Relaxed structures: YGa6AlN8

One point defect at a time was put into YGa6AlN8: Al-on-Ga antisite (site 1 of 3); Al-on-Ga antisite (site 2 of 3). The perfect cell has 32 atoms. Its lattice was held, and the atoms relaxed.

YGa6AlN8 (P-42m), relaxed in HSE06 (VASP):
{"group": "P-42m", "cell": {"a": 4.579, "c": 9.146}, "sites": [["Al", "1a", 0, 0, 0], ["Ga", "1b", 0.5, 0.5, 0.5], ["Ga", "1d", 0.5, 0.5, 0], ["Ga", "4m", 0, 0.5, 0.2373], ["N", "4n", 0.242, 0.242, 0.8841], ["N", "4n", 0.2715, 0.2715, 0.3583], ["Y", "1c", 0, 0, 0.5]]}

A neutral Al-on-Ga antisite (site 1 of 3) in YGa6AlN8 (P-42m), 32-atom cell, relaxed in HSE06 (VASP):
32
Lattice="4.5788 -4.5788 0 -4.5788 -4.5788 0 0 -4.5788 -9.146" pbc="T T T"
Al -0.001 -9.152 -9.138
Ga -2.279 -6.869 -9.136
Ga 2.279 -6.867 -9.136
Al 0.001 -4.584 -9.138
N 1.11 -10.266 -8.085
N -1.079 -8.029 -8.057
N 3.469 -8.049 -8.085
N 1.079 -5.708 -8.057
Ga 0 -11.447 -6.975
Ga -2.289 -9.158 -6.976
Ga 2.289 -9.158 -6.974
Al 0 -6.868 -6.978
N -1.244 -10.402 -5.867
N -3.335 -7.913 -5.867
N 1.208 -7.888 -5.902
N -1.208 -5.848 -5.902
Y 0.003 -9.154 -4.579
Ga -2.276 -6.868 -4.584
Ga 2.276 -6.868 -4.584
Y -0.003 -4.582 -4.579
N -1.238 -7.915 -3.276
N -3.327 -5.821 -3.288
N 1.238 -5.821 -3.276
N -1.251 -3.336 -3.288
Ga 0 -6.868 -2.16
Ga -2.289 -4.579 -2.17
Ga 2.289 -4.579 -2.171
Ga 0 -2.289 -2.181
N 3.474 -5.687 -1.063
N 1.105 -3.47 -1.063
N 1.113 -8.052 -1.049
N -1.113 -5.684 -1.049

A neutral Al-on-Ga antisite (site 1 of 3) in YGa6AlN8 (P-42m), 32-atom cell, relaxed in PBEsol (VASP):
32
Lattice="4.5724 -4.5724 0 -4.5724 -4.5724 0 0 -4.5724 -9.1444" pbc="T T T"
Al -0.001 -9.141 -9.137
Ga -2.275 -6.86 -9.135
Ga 2.275 -6.857 -9.135
Al 0.001 -4.577 -9.137
N 1.111 -10.254 -8.081
N -1.081 -8.018 -8.055
N 3.462 -8.036 -8.081
N 1.081 -5.7 -8.055
Ga 0 -11.431 -6.969
Ga -2.286 -9.145 -6.972
Ga 2.286 -9.145 -6.965
Al 0 -6.859 -6.973
N -1.243 -10.388 -5.865
N -3.33 -7.902 -5.865
N 1.207 -7.879 -5.897
N -1.207 -5.838 -5.897
Y 0.003 -9.143 -4.577
Ga -2.271 -6.858 -4.582
Ga 2.271 -6.859 -4.582
Y -0.003 -4.574 -4.577
N -1.235 -7.905 -3.277
N -3.322 -5.814 -3.287
N 1.235 -5.812 -3.277
N -1.25 -3.331 -3.287
Ga 0 -6.859 -2.165
Ga -2.286 -4.572 -2.174
Ga 2.286 -4.572 -2.175
Ga 0 -2.286 -2.185
N 1.113 -8.038 -1.052
N -1.113 -5.679 -1.052
N 3.468 -5.681 -1.065
N 1.105 -3.464 -1.065

A neutral Al-on-Ga antisite (site 1 of 3) in YGa6AlN8 (P-42m), 32-atom cell, relaxed in r2SCAN (VASP):
32
Lattice="4.5845 -4.5845 0 -4.5845 -4.5845 0 0 -4.5845 -9.1593" pbc="T T T"
Al -0.001 -9.163 -9.15
Al 0.001 -4.59 -9.15
Ga -2.282 -6.878 -9.15
Ga 2.282 -6.875 -9.15
N 1.109 -10.277 -8.099
N 3.475 -8.061 -8.099
N -1.076 -8.039 -8.069
N 1.076 -5.715 -8.069
Ga 0 -11.461 -6.985
Ga -2.292 -9.169 -6.988
Ga 2.292 -9.169 -6.982
Al 0 -6.877 -6.99
N -1.249 -10.418 -5.878
N -3.336 -7.92 -5.878
N 1.207 -7.894 -5.916
N -1.207 -5.859 -5.916
Y 0.004 -9.168 -4.585
Ga -2.275 -6.877 -4.591
Ga 2.275 -6.876 -4.591
Y -0.004 -4.585 -4.585
N -1.239 -7.925 -3.278
N -3.328 -5.832 -3.29
N 1.239 -5.829 -3.278
N -1.257 -3.337 -3.29
Ga 0 -6.877 -2.163
Ga -2.292 -4.585 -2.173
Ga 2.292 -4.585 -2.174
Ga 0 -2.292 -2.183
N 3.481 -5.692 -1.062
N 1.104 -3.477 -1.062
N 1.112 -8.065 -1.047
N -1.112 -5.689 -1.047

A neutral Al-on-Ga antisite (site 2 of 3) in YGa6AlN8 (P-42m), 32-atom cell, relaxed in HSE06 (VASP):
{"group": "I-4m2", "cell": {"a": 6.475, "c": 18.292}, "sites": [["Al", "2d", 0, 0.5, 0.75], ["Al", "4e", 0, 0, 0.2502], ["Ga", "2c", 0, 0.5, 0.25], ["Ga", "4f", 0, 0.5, 0.0007], ["Ga", "16j", 0.2491, 0.2509, 0.8681], ["N", "8i", 0, 0.2418, 0.1922], ["N", "8i", 0, 0.2476, 0.6939], ["N", "8i", 0, 0.2704, 0.4285], ["N", "8i", 0, 0.272, 0.9294], ["Y", "2a", 0, 0, 0], ["Y", "2b", 0, 0, 0.5]]}

A neutral Al-on-Ga antisite (site 2 of 3) in YGa6AlN8 (P-42m), 32-atom cell, relaxed in PBEsol (VASP):
{"group": "I-4m2", "cell": {"a": 6.466, "c": 18.289}, "sites": [["Al", "2d", 0, 0.5, 0.75], ["Al", "4e", 0, 0, 0.2503], ["Ga", "2c", 0, 0.5, 0.25], ["Ga", "4f", 0, 0.5, 0.0007], ["Ga", "16j", 0.2491, 0.2509, 0.6316], ["N", "8i", 0, 0.2421, 0.192], ["N", "8i", 0, 0.2477, 0.6937], ["N", "8i", 0, 0.2704, 0.4286], ["N", "8i", 0, 0.272, 0.9294], ["Y", "2a", 0, 0, 0], ["Y", "2b", 0, 0, 0.5]]}

A neutral Al-on-Ga antisite (site 2 of 3) in YGa6AlN8 (P-42m), 32-atom cell, relaxed in r2SCAN (VASP):
{"group": "I-4m2", "cell": {"a": 6.483, "c": 18.319}, "sites": [["Al", "2d", 0, 0.5, 0.75], ["Al", "4e", 0, 0, 0.2503], ["Ga", "2c", 0, 0.5, 0.25], ["Ga", "4f", 0, 0.5, 0.0007], ["Ga", "16j", 0.249, 0.2509, 0.6319], ["N", "8i", 0, 0.2413, 0.1923], ["N", "8i", 0, 0.2476, 0.6942], ["N", "8i", 0, 0.2708, 0.4283], ["N", "8i", 0, 0.2725, 0.9292], ["Y", "2a", 0, 0, 0], ["Y", "2b", 0, 0, 0.5]]}
